Relaxed structures: ScInN2

In ScInN2, every Sc atom was replaced by Al, Ga or Y. Each began in the structure of ScInN2, and the atoms and the lattice relaxed within its symmetry.

YInN2 (R-3m), held on the lattice of ScInN2, relaxed in PBEsol (VASP):
{"group": "R-3m", "cell": {"a": 3.252, "c": 15.569}, "sites": [["In", "3a", 0, 0, 0], ["N", "6c", 0, 0, 0.251], ["Y", "3b", 0, 0, 0.5]]}
